Relaxed structures: Y2HfTiO7

Biaxial strain was applied to Y2HfTiO7 in the (100) plane. Positive strain is tensile. Indices refer to the conventional cell of the ordered crystal (Cm). The atoms and the rest of the lattice relaxed, so that the only stress is the imposed one.

Y2HfTiO7 (Cm), -0.5% biaxial strain in the (100) plane, relaxed in PBEsol (VASP):
{"group": "Cm", "cell": {"a": 6.773, "b": 9.346, "c": 5.354, "beta": 100.01}, "sites": [["Hf", "2a", 0.2425, 0.5, 0.5964], ["O", "2a", 0.0137, 0, 0.5095], ["O", "2a", 0.0687, 0.5, 0.2566], ["O", "2a", 0.4372, 0, 0.7117], ["O", "4b", 0.2304, 0.164, 0.2109], ["O", "4b", 0.2644, 0.3262, 0.8004], ["Ti", "2a", 0.2501, 0, 0.4007], ["Y", "4b", 0.4992, 0.1913, 0.0013]]}

Y2HfTiO7 (Cm), +0.5% biaxial strain in the (100) plane, relaxed in PBEsol (VASP):
{"group": "Cm", "cell": {"a": 6.718, "b": 9.44, "c": 5.408, "beta": 100.58}, "sites": [["Hf", "2a", 0.2434, 0.5, 0.6005], ["O", "2a", 0.0133, 0, 0.5061], ["O", "2a", 0.0678, 0.5, 0.2602], ["O", "2a", 0.4365, 0, 0.7104], ["O", "4b", 0.2284, 0.1628, 0.2076], ["O", "4b", 0.2668, 0.3279, 0.804], ["Ti", "2a", 0.2499, 0, 0.396], ["Y", "4b", 0.4993, 0.1892, 0.0018]]}

Y2HfTiO7 (Cm), +1% biaxial strain in the (100) plane, relaxed in PBEsol (VASP):
{"group": "Cm", "cell": {"a": 6.69, "b": 9.487, "c": 5.435, "beta": 100.85}, "sites": [["Hf", "2a", 0.2438, 0.5, 0.6025], ["O", "2a", 0.0131, 0, 0.5045], ["O", "2a", 0.0675, 0.5, 0.2619], ["O", "2a", 0.4362, 0, 0.7097], ["O", "4b", 0.2275, 0.1623, 0.206], ["O", "4b", 0.268, 0.3287, 0.8057], ["Ti", "2a", 0.2497, 0, 0.3938], ["Y", "4b", 0.4994, 0.1882, 0.002]]}

Y2HfTiO7 (Cm), +1% biaxial strain in the (100) plane, other dimensions held, relaxed in PBEsol (VASP):
{"group": "Cm", "cell": {"a": 6.747, "b": 9.487, "c": 5.435, "beta": 100.4}, "sites": [["Hf", "2a", 0.2431, 0.5, 0.6011], ["O", "2a", 0.0127, 0, 0.5054], ["O", "2a", 0.069, 0.5, 0.2607], ["O", "2a", 0.4363, 0, 0.7089], ["O", "4b", 0.2278, 0.1618, 0.2061], ["O", "4b", 0.2678, 0.3291, 0.806], ["Ti", "2a", 0.2488, 0, 0.3955], ["Y", "4b", 0.4995, 0.189, 0.0021]]}
